Relaxed structures: InGaN2

Films of InGaN2 with (100) faces were cut to different thicknesses. Each has the bulk's composition, and bare surfaces. Indices refer to the conventional cell of the ordered crystal (Pmn21). The in-plane lattice was held at the bulk's, and all atoms relaxed.

InGaN2 (Pmn21), relaxed in PBEsol (VASP):
{"group": "Pmn2_1", "cell": {"a": 3.343, "b": 5.88, "c": 5.409}, "sites": [["Ga", "2a", 0, 0.4199, 0.5006], ["In", "2a", 0, 0.0942, 0.0002], ["N", "2a", 0, 0.1066, 0.6045], ["N", "2a", 0, 0.4407, 0.1348]]}

The (100) surface of InGaN2 (Pmn21), 5.0 Å film, relaxed in PBEsol (VASP):
12
Lattice="5.8798 0 0 0 5.4089 0 0 0 16.3431" pbc="T T F"
N 0.575 3.274 6.369
In 0.719 5.333 6.542
N 2.608 0.805 6.562
Ga 2.269 2.606 6.768
Ga 3.446 0.074 8.172
N 5.31 0.584 8.172
In 5.341 2.742 8.172
N 3.321 3.503 8.172
Ga 2.269 2.606 9.575
N 2.608 0.805 9.781
In 0.719 5.333 9.801
N 0.575 3.274 9.974

The (100) surface of InGaN2 (Pmn21), 6.7 Å film, relaxed in PBEsol (VASP):
16
Lattice="5.8798 0 0 0 5.4089 0 0 0 18.0146" pbc="T T F"
N 0.563 3.263 6.342
N 2.542 0.812 6.626
In 0.677 5.317 6.561
Ga 2.229 2.608 6.862
Ga 3.422 0.04 8.13
N 5.28 0.571 8.147
In 5.308 2.725 8.072
N 3.294 3.486 8.187
N 2.585 0.782 9.828
In 0.572 0.02 9.943
Ga 2.457 2.745 9.885
N 0.6 3.276 9.868
Ga 3.651 5.313 11.153
N 3.338 3.516 11.389
In 5.202 2.612 11.453
N 5.317 0.558 11.673

The (100) surface of InGaN2 (Pmn21), 8.4 Å film, relaxed in PBEsol (VASP):
20
Lattice="5.8798 0 0 0 5.4089 0 0 0 19.6861" pbc="T T F"
N 0.595 3.257 6.322
In 0.708 5.312 6.523
N 2.568 0.806 6.648
Ga 2.251 2.602 6.871
N 5.291 0.571 8.099
In 5.336 2.723 8.062
Ga 3.436 0.042 8.18
N 3.322 3.481 8.214
In 0.566 0.026 9.843
N 2.622 0.752 9.843
Ga 2.472 2.722 9.843
N 0.602 3.265 9.843
Ga 3.436 0.042 11.506
N 3.322 3.481 11.472
N 5.291 0.571 11.587
In 5.336 2.723 11.624
Ga 2.251 2.602 12.815
N 2.568 0.806 13.038
In 0.708 5.312 13.164
N 0.595 3.257 13.364

The (100) surface of InGaN2 (Pmn21), 10.0 Å film, relaxed in PBEsol (VASP):
24
Lattice="5.8798 0 0 0 5.4089 0 0 0 21.3576" pbc="T T F"
N 0.574 3.254 6.305
In 0.675 5.309 6.516
N 2.528 0.808 6.681
Ga 2.22 2.606 6.892
In 5.3 2.716 8.031
N 5.259 0.567 8.09
Ga 3.407 0.035 8.195
N 3.295 3.476 8.231
In 0.541 0.021 9.833
N 0.591 3.267 9.795
N 2.589 0.75 9.873
Ga 2.453 2.722 9.886
Ga 3.426 0.017 11.472
In 5.339 2.725 11.524
N 3.291 3.455 11.485
N 5.289 0.563 11.563
N 2.584 0.772 13.127
Ga 2.473 2.739 13.163
In 0.579 0.011 13.327
N 0.621 3.271 13.267
Ga 3.66 5.31 14.466
N 3.352 3.512 14.677
In 5.204 2.604 14.842
N 5.306 0.55 15.053
